Relaxed structures: PtCu3

In PtCu3, every Cu atom was replaced by Co or Ag. Each began in the structure of PtCu3, and the atoms and the lattice relaxed within its symmetry.

PtCo3 (Pm-3m), held on the lattice of PtCu3, spin-polarized, relaxed in PBEsol (VASP):
{"group": "Pm-3m", "cell": {"a": 3.668}, "sites": [["Co", "3c", 0, 0.5, 0.5], ["Pt", "1a", 0, 0, 0]]}

PtCo3 (Pm-3m), held on the lattice of PtCu3, spin-polarized, relaxed in LDA (GPAW):
{"group": "Pm-3m", "cell": {"a": 3.631}, "sites": [["Co", "3c", 0, 0.5, 0.5], ["Pt", "1a", 0, 0, 0]]}

PtCo3 (Pm-3m), held on the lattice of PtCu3, spin-polarized, relaxed in r2SCAN (VASP):
{"group": "Pm-3m", "cell": {"a": 3.688}, "sites": [["Co", "3c", 0, 0.5, 0.5], ["Pt", "1a", 0, 0, 0]]}
